Relaxed structures: Mn2Sb

Films of Mn2Sb with (100) faces were cut to different thicknesses. Each has the bulk's composition, and bare surfaces. The in-plane lattice was held at the bulk's, and all atoms relaxed.

Mn2Sb (P4/nmm), spin-polarized, not the ground state, relaxed in PBEsol (VASP):
{"group": "P4/nmm", "origin": 2, "cell": {"a": 3.865, "c": 6.222}, "sites": [["Mn", "2a", 0.25, 0.75, 0], ["Mn", "2c", 0.25, 0.25, 0.7213], ["Sb", "2c", 0.25, 0.25, 0.2915]]}

The (100) surface of Mn2Sb (P4/nmm), 3.9 Å film, spin-polarized, not the ground state, relaxed in PBEsol (VASP):
6
Lattice="3.8649 0 0 0 6.2226 0 0 0 14.933" pbc="T T F"
Sb 1.932 4.583 6.017
Mn 0 0.17 6.604
Mn 1.932 2.158 7.152
Mn 0 4.064 7.781
Mn 1.932 6.052 8.33
Sb 0 1.639 8.916
